Relaxed structures: Ti2IrPtSi4

In Ti2IrPtSi4, one Ti atom in 8 (site 2 of 2) was replaced by Mg, Zr or Hf. All runs used one cell of 32 atoms, in which the atoms and the lattice relaxed.

Mg substituting for Ti (site 2 of 2) in Ti2IrPtSi4 (Pm), 1 in 8, relaxed in PBEsol:
32
Lattice="-4.5222 0 -6.3717 4.7328 0 -6.5282 4.6275 -7.6907 -0.0782" pbc="T T T"
Ti 0.879 -1.94 -11.741
Ir 3 -3.875 -10.905
Si 0.77 -3.857 -9.99
Si 0.756 -0.031 -9.918
Si 4.012 -5.768 -9.472
Si -0.658 -1.943 -9.472
Ti 1.775 -5.768 -8.565
Ti 6.423 -5.768 -8.598
Ti 1.784 -1.953 -8.546
Pt 4.268 -3.79 -7.676
Pt -0.406 -3.869 -7.619
Pt -0.36 -0.056 -7.598
Si 1.85 -3.829 -6.767
Si 6.483 -3.844 -6.807
Si -2.778 -0.017 -6.688
Si 1.856 -0.001 -6.729
Si 3.225 -5.768 -6.343
Si 7.789 -5.768 -6.204
Si 3.166 -1.917 -6.124
Si -1.461 -1.928 -6.046
Ti 5.367 -5.768 -5.346
Ti 0.774 -1.906 -5.291
Mg 0.898 -5.768 -5.181
Ir 2.819 -7.682 -4.476
Ir 7.522 -7.661 -4.533
Ir 2.819 -3.854 -4.476
Si 5.293 -7.679 -3.618
Si 0.651 -3.814 -3.468
Si 3.861 -5.768 -3.091
Si -0.763 -1.903 -3.022
Ti 1.678 -1.892 -2.096
Pt 4.116 -7.668 -1.248

Zr substituting for Ti (site 2 of 2) in Ti2IrPtSi4 (Pm), 1 in 8, relaxed in PBEsol:
32
Lattice="-4.6014 0 -6.3851 4.7405 0 -6.4905 4.6709 -7.6388 -0.0527" pbc="T T T"
Ti 0.806 -1.885 -11.723
Ir 2.961 -3.821 -10.861
Si 0.738 -3.815 -9.956
Si 0.749 -0.025 -9.915
Si 3.983 -5.729 -9.422
Si -0.684 -1.915 -9.421
Ti 6.442 -5.729 -8.572
Ti 1.756 -5.729 -8.529
Ti 1.775 -1.913 -8.527
Pt 4.237 -3.807 -7.651
Pt -0.449 -3.801 -7.613
Pt -0.434 -0.013 -7.598
Si 1.832 -3.79 -6.754
Si 6.463 -3.801 -6.764
Si -2.839 -0.03 -6.701
Si 1.792 -0.018 -6.711
Si 3.193 -5.729 -6.167
Si 7.728 -5.729 -6.193
Si 3.158 -1.892 -6.091
Si -1.513 -1.928 -6.038
Zr 0.709 -5.729 -5.304
Ti 5.385 -5.729 -5.321
Ti 0.737 -1.934 -5.285
Ir 7.562 -7.638 -4.476
Ir 2.916 -3.808 -4.437
Ir -1.755 -0.011 -4.384
Si 0.68 -3.794 -3.478
Si 0.668 -0.005 -3.518
Si 3.916 -5.729 -3.034
Si -0.754 -1.905 -2.983
Ti 1.705 -1.906 -2.089
Pt -0.518 -0.018 -1.175

Hf substituting for Ti (site 2 of 2) in Ti2IrPtSi4 (Pm), 1 in 8, relaxed in PBEsol:
32
Lattice="-4.5963 0 -6.3827 4.731 0 -6.4849 4.6636 -7.6446 -0.0511" pbc="T T T"
Ti 0.8 -1.889 -11.715
Ir 2.956 -3.823 -10.855
Si 0.733 -3.818 -9.949
Si 0.742 -0.023 -9.911
Si 3.972 -5.733 -9.422
Si -0.688 -1.919 -9.417
Ti 6.428 -5.733 -8.567
Ti 1.748 -5.733 -8.521
Ti 1.767 -1.913 -8.522
Pt -0.451 -3.807 -7.603
Pt 4.227 -3.816 -7.648
Pt -0.437 -0.007 -7.597
Si 6.452 -3.805 -6.756
Si 1.823 -3.797 -6.747
Si -2.84 -0.026 -6.696
Si 1.789 -0.017 -6.705
Si 3.189 -5.733 -6.165
Si 7.727 -5.733 -6.186
Si 3.149 -1.898 -6.087
Si -1.515 -1.924 -6.036
Hf 0.718 -5.733 -5.291
Ti 5.381 -5.733 -5.317
Ti 0.733 -1.933 -5.281
Ir 2.906 -3.818 -4.435
Ir -1.758 -0.005 -4.383
Ir 2.889 0.001 -4.421
Si 0.675 -3.8 -3.477
Si 0.666 -0.004 -3.515
Si 3.909 -5.733 -3.029
Si -0.755 -1.904 -2.983
Ti 1.7 -1.909 -2.088
Pt -0.518 -0.016 -1.169
